Crystal record: YSbV2O8 (P2)

YSbV2O8 was modelled from BiVO4 (C2) by replacing 50% of the Bi by Sb in an ordered pattern, then replacing Bi by Y.

How was it computed?
Structure relaxed by HSE06 in our DFT code. Also run on that structure: LAK (VASP). Relaxed separately: r2SCAN (our DFT code).

Computing times, on virtual CPUs of a shared AMD EPYC server
Method | k-points | One run
HSE06 (our DFT code) | 3×3×3 | 80 s on 1 CPU
r2SCAN (our DFT code) | 5×4×4 | 76 s on 1 CPU
LAK (VASP) | 5×4×4 | not given
B3PW91 (VASP) | 3×3×2 | not given
One run is the wall time to compute the 12-atom cell from scratch, at fixed geometry with those k-points, plus any analysis of its bands, orbitals and charges, which differs between methods. Semilocal runs correct the energies, forces and stresses of HSE06 (our DFT code) for a coarse k-mesh, and a single run's time leaves them out.

The cell's proportions changed by 35% as it relaxed. Spin-orbit coupling is left out of the properties listed below, though the crystal holds Sb. The HSE06 k-mesh is coarse, which can put its gap about 0.05 eV off.

Where are the atoms?
{"space_group": "P2 (No. 3)", "abc_angstrom": [5.307, 6.085, 6.113], "angles": [90, 114.62, 90], "sites": [["O", "2e", 0.2033, 0.7781, 0.3997], ["O", "2e", 0.2886, 0.269, 0.1694], ["O", "2e", 0.1875, 0.0806, 0.747], ["O", "2e", 0.6858, 0.5171, 0.217], ["V", "1b", 0, 0.9194, 0.5], ["V", "1c", 0.5, 0.3519, 0], ["Sb", "1a", 0, 0.0354, 0], ["Y", "1d", 0.5, 0.5001, 0.5]]}

What does the calculation predict?
Property | HSE06 | r2SCAN | LAK
Band gap (eV) | 3.50 | 2.51 | 2.55
Formation energy (eV/atom) | −2.434 | −2.553 | n/a
Volume per atom (Å³) | 14.96 | 14.73 | n/a
Harmonic-mean electron mass (m_e) | n/a | 2.643 | n/a
Highest TO phonon at Γ (cm⁻¹) | 985 | 939 | n/a

In HSE06 the gap is indirect. Local-orbital LDA in the program CP2K disagrees on the harmonic-mean electron mass, giving 1.967 m_e. The machine-learned potential PET-MAD-S 1.6 has no result, as it relaxes the crystal to another structure.

What is known of its stability?
At 0 K, HSE06 finds a vibration that is very soft or unstable.